Relaxed structures: W3Mo3Al2

In W3Mo3Al2, one Al atom in 8 (site 1 of 2) was replaced by Si or In. All runs used one cell of 32 atoms, in which the atoms and the lattice relaxed.

Si substituting for Al (site 1 of 2) in W3Mo3Al2 (Pmm2), 1 in 8, relaxed in r2SCAN:
{"group": "Imm2", "cell": {"a": 9.836, "b": 9.966, "c": 9.91}, "sites": [["Al", "2a", 0, 0, 0.1255], ["Al", "2b", 0, 0.5, 0.1256], ["Al", "2b", 0, 0.5, 0.6256], ["Al", "8e", 0.25, 0.25, 0.374], ["Mo", "4c", 0.1247, 0, 0.377], ["Mo", "4c", 0.1247, 0, 0.8739], ["Mo", "4c", 0.125, 0.5, 0.3758], ["Mo", "4c", 0.125, 0.5, 0.8753], ["Mo", "4d", 0, 0.2482, 0.7496], ["Mo", "4d", 0, 0.2502, 0.2497], ["Si", "2a", 0, 0, 0.6253], ["W", "4d", 0, 0.2484, 0.5003], ["W", "4d", 0, 0.2503, 0.0003], ["W", "8e", 0.2482, 0.1249, 0.6242], ["W", "8e", 0.2498, 0.1252, 0.1241]]}

Si substituting for Al (site 1 of 2) in W3Mo3Al2 (Pmm2), 1 in 8, relaxed in PBEsol:
{"group": "Imm2", "cell": {"a": 9.791, "b": 9.925, "c": 9.866}, "sites": [["Al", "2a", 0, 0, 0.1256], ["Al", "2b", 0, 0.5, 0.1257], ["Al", "2b", 0, 0.5, 0.6257], ["Al", "8e", 0.25, 0.25, 0.3739], ["Mo", "4c", 0.1247, 0, 0.3769], ["Mo", "4c", 0.1247, 0, 0.8739], ["Mo", "4c", 0.125, 0.5, 0.3757], ["Mo", "4c", 0.125, 0.5, 0.8753], ["Mo", "4d", 0, 0.2482, 0.7495], ["Mo", "4d", 0, 0.2502, 0.2497], ["Si", "2a", 0, 0, 0.6255], ["W", "4d", 0, 0.2485, 0.5003], ["W", "4d", 0, 0.2503, 0.0003], ["W", "8e", 0.2483, 0.1249, 0.6242], ["W", "8e", 0.2498, 0.1252, 0.1241]]}

Si substituting for Al (site 1 of 2) in W3Mo3Al2 (Pmm2), 1 in 8, relaxed in r2SCAN+SOC:
{"group": "Imm2", "cell": {"a": 9.835, "b": 9.971, "c": 9.909}, "sites": [["Al", "2a", 0, 0, 0.1255], ["Al", "2b", 0, 0.5, 0.1257], ["Al", "2b", 0, 0.5, 0.6257], ["Al", "8e", 0.25, 0.25, 0.374], ["Mo", "4c", 0.1247, 0, 0.377], ["Mo", "4c", 0.1247, 0, 0.8739], ["Mo", "4c", 0.125, 0.5, 0.3758], ["Mo", "4c", 0.125, 0.5, 0.8753], ["Mo", "4d", 0, 0.2482, 0.7496], ["Mo", "4d", 0, 0.2502, 0.2497], ["Si", "2a", 0, 0, 0.6254], ["W", "4d", 0, 0.2484, 0.5004], ["W", "4d", 0, 0.2503, 0.0003], ["W", "8e", 0.2482, 0.1249, 0.6241], ["W", "8e", 0.2498, 0.1252, 0.124]]}

Si substituting for Al (site 1 of 2) in W3Mo3Al2 (Pmm2), 1 in 8, relaxed in HSE06:
{"group": "Imm2", "cell": {"a": 9.803, "b": 9.931, "c": 9.871}, "sites": [["Al", "2a", 0, 0, 0.1257], ["Al", "2b", 0, 0.5, 0.1258], ["Al", "2b", 0, 0.5, 0.6259], ["Al", "8e", 0.25, 0.25, 0.8738], ["Mo", "4c", 0.1247, 0, 0.377], ["Mo", "4c", 0.1247, 0, 0.874], ["Mo", "4c", 0.125, 0.5, 0.3758], ["Mo", "4c", 0.125, 0.5, 0.8754], ["Mo", "4d", 0, 0.2482, 0.7496], ["Mo", "4d", 0, 0.2503, 0.2497], ["Si", "2a", 0, 0, 0.6257], ["W", "4d", 0, 0.2485, 0.5001], ["W", "4d", 0, 0.2504, 0.0001], ["W", "8e", 0.2483, 0.1249, 0.6242], ["W", "8e", 0.2498, 0.1251, 0.124]]}

In substituting for Al (site 1 of 2) in W3Mo3Al2 (Pmm2), 1 in 8, relaxed in r2SCAN:
{"group": "Imm2", "cell": {"a": 9.889, "b": 10.018, "c": 9.959}, "sites": [["Al", "2a", 0, 0, 0.126], ["Al", "2b", 0, 0.5, 0.1257], ["Al", "2b", 0, 0.5, 0.6258], ["Al", "8e", 0.25, 0.25, 0.8738], ["In", "2a", 0, 0, 0.6263], ["Mo", "4c", 0.1248, 0.5, 0.3762], ["Mo", "4c", 0.1248, 0.5, 0.8751], ["Mo", "4c", 0.1263, 0, 0.8808], ["Mo", "4c", 0.1263, 0, 0.371], ["Mo", "4d", 0, 0.2505, 0.2494], ["Mo", "4d", 0, 0.2545, 0.7506], ["W", "4d", 0, 0.2505, 0.0003], ["W", "4d", 0, 0.2549, 0.4991], ["W", "8e", 0.2451, 0.3737, 0.1237], ["W", "8e", 0.2497, 0.1248, 0.124]]}

In substituting for Al (site 1 of 2) in W3Mo3Al2 (Pmm2), 1 in 8, relaxed in PBEsol:
{"group": "Imm2", "cell": {"a": 9.843, "b": 9.975, "c": 9.912}, "sites": [["Al", "2a", 0, 0, 0.126], ["Al", "2b", 0, 0.5, 0.1258], ["Al", "2b", 0, 0.5, 0.6259], ["Al", "8e", 0.25, 0.25, 0.8737], ["In", "2a", 0, 0, 0.6263], ["Mo", "4c", 0.1248, 0.5, 0.3761], ["Mo", "4c", 0.1248, 0.5, 0.8751], ["Mo", "4c", 0.1262, 0, 0.8806], ["Mo", "4c", 0.1263, 0, 0.371], ["Mo", "4d", 0, 0.2504, 0.2495], ["Mo", "4d", 0, 0.2544, 0.7505], ["W", "4d", 0, 0.2505, 0.0003], ["W", "4d", 0, 0.2548, 0.4991], ["W", "8e", 0.2451, 0.3738, 0.1238], ["W", "8e", 0.2497, 0.1248, 0.124]]}

In substituting for Al (site 1 of 2) in W3Mo3Al2 (Pmm2), 1 in 8, relaxed in r2SCAN+SOC:
{"group": "Imm2", "cell": {"a": 9.886, "b": 10.025, "c": 9.959}, "sites": [["Al", "2a", 0, 0, 0.126], ["Al", "2b", 0, 0.5, 0.1257], ["Al", "2b", 0, 0.5, 0.6258], ["Al", "8e", 0.25, 0.25, 0.8738], ["In", "2a", 0, 0, 0.6263], ["Mo", "4c", 0.1248, 0.5, 0.3761], ["Mo", "4c", 0.1248, 0.5, 0.8751], ["Mo", "4c", 0.1263, 0, 0.8807], ["Mo", "4c", 0.1263, 0, 0.3709], ["Mo", "4d", 0, 0.2505, 0.2495], ["Mo", "4d", 0, 0.2545, 0.7506], ["W", "4d", 0, 0.2505, 0.0004], ["W", "4d", 0, 0.2549, 0.4992], ["W", "8e", 0.2451, 0.3737, 0.1237], ["W", "8e", 0.2497, 0.1248, 0.124]]}

In substituting for Al (site 1 of 2) in W3Mo3Al2 (Pmm2), 1 in 8, relaxed in HSE06:
{"group": "Imm2", "cell": {"a": 9.849, "b": 9.987, "c": 9.923}, "sites": [["Al", "2a", 0, 0, 0.1263], ["Al", "2b", 0, 0.5, 0.126], ["Al", "2b", 0, 0.5, 0.6261], ["Al", "8e", 0.25, 0.25, 0.8735], ["In", "2a", 0, 0, 0.6265], ["Mo", "4c", 0.1247, 0.5, 0.3763], ["Mo", "4c", 0.1247, 0.5, 0.8752], ["Mo", "4c", 0.1262, 0, 0.8808], ["Mo", "4c", 0.1263, 0, 0.3712], ["Mo", "4d", 0, 0.2505, 0.2494], ["Mo", "4d", 0, 0.2544, 0.7506], ["W", "4d", 0, 0.2505, 0.0003], ["W", "4d", 0, 0.2548, 0.499], ["W", "8e", 0.2451, 0.3738, 0.1236], ["W", "8e", 0.2497, 0.1247, 0.1239]]}
